Relaxed structures: In2Ga2AlN5

The amount of C in In2Ga2AlN5 was varied, by putting it in place of one N atom (next to 2 Al and 2 In) in cells of 20 and 10 atoms. In each cell the atoms and the lattice relaxed.

C substituting for N (next to 2 Al and 2 In) in In2Ga2AlN5 (Imm2), 10% C, spin-polarized, relaxed in PBEsol (Quantum ESPRESSO):
20
Lattice="0 3.3096 4.7 0 3.3051 -4.6968 -8.2477 1.6526 -2.3484" pbc="T T T"
In -1.675 3.306 -4.687
N -4.792 4.96 -3.622
In -6.553 4.961 -2.363
Ga -3.306 4.963 -2.352
In -6.573 1.653 -2.338
N -3.455 3.308 -1.274
C 0 3.305 -1.331
N -3.427 6.612 -1.26
N -6.626 3.313 -0.993
N -6.62 6.606 -0.991
Ga -4.942 3.311 -0.003
In -1.695 3.308 -0.014
Ga -4.931 6.611 -0.004
N -4.821 4.96 1.089
N -1.622 1.661 1.355
N -1.628 4.953 1.357
Ga -3.316 4.958 2.344
Al 0 1.705 2.355
Al 0 4.916 2.351
N 0 3.31 3.373

C substituting for N (next to 2 Al and 2 In) in In2Ga2AlN5 (Imm2), 20% C, relaxed in PBEsol (Quantum ESPRESSO):
10
Lattice="0 -3.2715 0 0 0 4.783 -8.2828 1.6357 2.3915" pbc="T T T"
N -1.664 -1.636 1.379
Al 0 -1.636 2.311
In -6.573 -1.636 2.378
Ga -3.33 -1.636 2.4
N -3.475 0 3.502
C 0 0 3.483
N -6.619 0 3.77
Ga -4.952 0 4.792
In -1.709 0 4.77
N -4.808 -1.636 5.894
